Relaxed structures: BiSb3Se3Te3

One point defect at a time was put into BiSb3Se3Te3: Se vacancy (next to 6 Sb); Bi-on-Se antisite (next to 3 Bi and 3 Sb); Te vacancy (site 3 of 3). The perfect cell has 30 atoms. Its lattice was held, and the atoms relaxed.

BiSb3Se3Te3 (Cm), relaxed in r2SCAN+D3(BJ) (VASP):
{"group": "Cm", "cell": {"a": 7.242, "b": 4.181, "c": 20.188, "beta": 96.87}, "sites": [["Bi", "2a", 0.301, 0.5, 0.4019], ["Sb", "2a", 0.1951, 0, 0.5867], ["Sb", "2a", 0.1971, 0.5, 0.0926], ["Sb", "2a", 0.3053, 0, 0.9143], ["Se", "2a", 0.0008, 0, 0.0027], ["Se", "2a", 0.1086, 0, 0.3251], ["Se", "2a", 0.499, 0, 0.4966], ["Te", "2a", 0.1094, 0.5, 0.8274], ["Te", "2a", 0.391, 0.5, 0.6736], ["Te", "2a", 0.3927, 0, 0.1791]]}

BiSb3Se3Te3 (Cm), relaxed in PBE+D3(BJ) (VASP):
{"group": "Cm", "cell": {"a": 7.234, "b": 4.177, "c": 19.531, "beta": 97.09}, "sites": [["Bi", "2a", 0.3, 0.5, 0.3996], ["Sb", "2a", 0.1954, 0, 0.5892], ["Sb", "2a", 0.1981, 0.5, 0.0951], ["Sb", "2a", 0.3051, 0, 0.912], ["Se", "2a", 0.0011, 0, 0.0027], ["Se", "2a", 0.1061, 0, 0.3186], ["Se", "2a", 0.4987, 0, 0.4966], ["Te", "2a", 0.1077, 0.5, 0.8213], ["Te", "2a", 0.3927, 0.5, 0.6796], ["Te", "2a", 0.3951, 0, 0.1853]]}

A neutral Se vacancy (next to 6 Sb) in BiSb3Se3Te3 (Cm), 30-atom cell, relaxed in r2SCAN+D3(BJ) (VASP):
29
Lattice="-6.2714 -3.6208 0 6.2714 -3.6208 0 2.0905 1.2069 20.0429" pbc="T T T"
Se 2.094 -3.62 0.117
Se 6.274 -3.618 0.117
Sb 2.022 -5.985 1.78
Sb 4.19 -2.498 1.78
Sb 0.083 -2.366 1.78
Te 0.073 -4.866 3.539
Te 4.184 -4.745 3.539
Te 2.027 -1.244 3.544
Se -2.1 -3.626 6.51
Se 2.088 -3.625 6.533
Se 6.267 -3.621 6.533
Bi 2.083 -6.037 8.063
Bi -0.001 -2.415 8.073
Bi 4.175 -2.419 8.063
Se -0.007 -4.828 9.967
Se -2.094 -1.213 9.967
Se 2.082 -1.212 9.965
Sb -2.083 -3.617 11.769
Sb 2.077 -3.618 11.776
Sb -0.004 -0.013 11.776
Te -4.186 -2.417 13.508
Te -0.003 -2.416 13.531
Te 4.175 -2.417 13.508
Te -0.008 -4.87 16.615
Te 4.141 -4.813 16.615
Te 2.106 -1.198 16.583
Sb 1.806 -3.454 18.309
Sb 0.002 -0.33 18.309
Sb -1.745 -3.422 18.364

A neutral Se vacancy (next to 6 Sb) in BiSb3Se3Te3 (Cm), 30-atom cell, relaxed in PBE+D3(BJ) (VASP):
29
Lattice="-6.2648 -3.617 0 6.2648 -3.617 0 2.0883 1.2057 19.3817" pbc="T T T"
Se 2.094 -3.626 0.051
Se 6.26 -3.608 0.051
Sb 2.05 -6.004 1.739
Sb 4.178 -2.457 1.739
Sb 0.057 -2.378 1.75
Te 0.049 -4.849 3.503
Te 4.178 -4.767 3.503
Te 2.056 -1.224 3.53
Se -2.097 -3.622 6.169
Se 2.088 -3.621 6.18
Se 6.261 -3.616 6.18
Bi 2.081 -6.029 7.751
Bi 0.002 -2.41 7.767
Bi 4.173 -2.417 7.751
Se -0.008 -4.822 9.64
Se -2.092 -1.213 9.64
Se 2.092 -1.203 9.644
Sb -2.074 -3.609 11.442
Sb 2.074 -3.607 11.458
Sb 0.002 -0.017 11.458
Te -4.178 -2.413 13.196
Te 4.174 -2.412 13.196
Te 0.008 -2.407 13.252
Te 2.122 -1.186 15.926
Te -0.004 -4.876 15.972
Te 4.128 -4.799 15.972
Sb -1.85 -3.48 17.729
Sb 1.852 -3.478 17.708
Sb 0.002 -0.274 17.708

A neutral Bi-on-Se antisite (next to 3 Bi and 3 Sb) in BiSb3Se3Te3 (Cm), 30-atom cell, spin-polarized, relaxed in r2SCAN+D3(BJ) (VASP):
30
Lattice="-6.2714 -3.6208 0 6.2714 -3.6208 0 2.0905 1.2069 20.0429" pbc="T T T"
Se -2.088 -3.613 0.066
Se 2.086 -3.623 0.063
Se 0.008 -0.002 0.066
Sb 2.09 -6.034 1.871
Sb 0.001 -2.415 1.871
Sb 4.185 -2.412 1.878
Te 0.001 -4.827 3.607
Te 4.182 -4.824 3.605
Te 2.094 -1.208 3.605
Se -2.024 -3.655 6.394
Se 2.036 -3.652 6.41
Se 6.275 -3.546 6.394
Bi 4.161 -2.425 7.941
Bi -4.164 -2.434 7.963
Bi -0.009 -2.39 7.963
Bi 0.007 -4.824 9.97
Se 4.182 -4.826 9.963
Se 2.093 -1.206 9.963
Sb -2.102 -3.612 11.821
Sb 2.089 -3.622 11.84
Sb 0.002 -0.014 11.821
Te 2.036 -6.009 13.589
Te -0.005 -2.474 13.589
Te 4.232 -2.385 13.579
Te -0.001 -4.828 16.574
Te 4.181 -4.826 16.588
Te 2.092 -1.208 16.588
Sb -2.092 -3.623 18.33
Sb 2.085 -3.624 18.338
Sb 6.269 -3.621 18.33

A neutral Bi-on-Se antisite (next to 3 Bi and 3 Sb) in BiSb3Se3Te3 (Cm), 30-atom cell, spin-polarized, relaxed in PBE+D3(BJ) (VASP):
30
Lattice="-6.2648 -3.617 0 6.2648 -3.617 0 2.0883 1.2057 19.3817" pbc="T T T"
Se 2.085 -3.619 0.05
Se -2.094 -3.609 0.058
Se 0.005 -0.009 0.058
Sb -4.18 -2.413 1.854
Sb -0.003 -2.414 1.854
Sb 4.179 -2.41 1.857
Te 0 -4.823 3.611
Te 4.173 -4.82 3.594
Te 2.088 -1.21 3.594
Se -2.024 -3.649 6.053
Se 2.034 -3.648 6.071
Se 6.269 -3.545 6.053
Bi 4.146 -2.429 7.641
Bi -4.152 -2.439 7.658
Bi -0.012 -2.376 7.658
Bi 0.006 -4.819 9.645
Se 4.177 -4.815 9.626
Se 2.095 -1.209 9.626
Sb -2.104 -3.587 11.491
Sb 2.103 -3.608 11.505
Sb 0.018 -0.029 11.491
Te 2.041 -5.999 13.278
Te 0.002 -2.467 13.278
Te 4.231 -2.38 13.256
Te -0.008 -4.827 15.898
Te 4.173 -4.819 15.919
Te 2.09 -1.21 15.919
Sb -2.093 -3.618 17.679
Sb 2.081 -3.621 17.694
Sb -0.004 -0.003 17.679

A neutral Te vacancy (site 3 of 3) in BiSb3Se3Te3 (Cm), 30-atom cell, relaxed in r2SCAN+D3(BJ) (VASP):
29
Lattice="-6.2714 -3.6208 0 6.2714 -3.6208 0 2.0905 1.2069 20.0429" pbc="T T T"
Se 2.091 -3.621 0.114
Sb 4.118 -2.45 1.792
Sb 2.088 -5.985 1.854
Sb 0.042 -2.441 1.854
Te 0.011 -4.822 3.58
Te 4.207 -4.787 3.555
Te 2.139 -1.205 3.555
Se -2.077 -3.608 6.54
Se 2.117 -3.605 6.531
Se 0.018 0.005 6.54
Bi -4.156 -2.408 8.087
Bi 0.018 -2.395 8.087
Bi 4.184 -2.412 8.086
Se 0.025 -4.813 10.008
Se -2.074 -1.202 9.97
Se 2.103 -1.195 9.97
Sb -2.068 -3.615 11.807
Sb 2.095 -3.618 11.801
Sb 6.288 -3.604 11.807
Te 2.087 -6.018 13.542
Te 0.012 -2.425 13.542
Te 4.217 -2.393 13.546
Te 4.112 -4.843 16.618
Te 2.043 -1.259 16.618
Sb 1.814 -3.781 18.136
Sb -2.103 -3.628 18.332
Sb -0.012 -0.007 18.332
Se -0.016 -2.262 20
Se 2.214 1.117 20

A neutral Te vacancy (site 3 of 3) in BiSb3Se3Te3 (Cm), 30-atom cell, relaxed in PBE+D3(BJ) (VASP):
29
Lattice="-6.2648 -3.617 0 6.2648 -3.617 0 2.0883 1.2057 19.3817" pbc="T T T"
Se 2.002 -3.667 0.01
Se -2.092 -3.512 0.01
Se 0.089 -0.056 0.01
Sb 4.176 -2.412 1.741
Sb -4.174 -2.413 1.844
Sb 0 -2.409 1.844
Te -0.028 -4.839 3.564
Te 4.177 -4.787 3.553
Te 2.119 -1.223 3.553
Se -2.089 -3.616 6.186
Se 2.087 -3.618 6.155
Se 0.001 -0.002 6.186
Bi -4.172 -2.414 7.764
Bi 0.001 -2.406 7.764
Bi 4.166 -2.417 7.761
Se -2.084 -1.216 9.63
Se 2.082 -1.196 9.63
Se 0.003 -4.821 9.656
Sb -2.084 -3.615 11.462
Sb 2.085 -3.619 11.45
Sb 0.004 0.003 11.462
Te 2.063 -6.01 13.211
Te 0.003 -2.443 13.211
Te 4.201 -2.397 13.208
Te -2.088 -1.208 15.982
Te 2.087 -1.204 15.982
Sb -1.95 -3.701 17.63
Sb 1.948 -3.698 17.644
Sb 6.261 -3.455 17.63
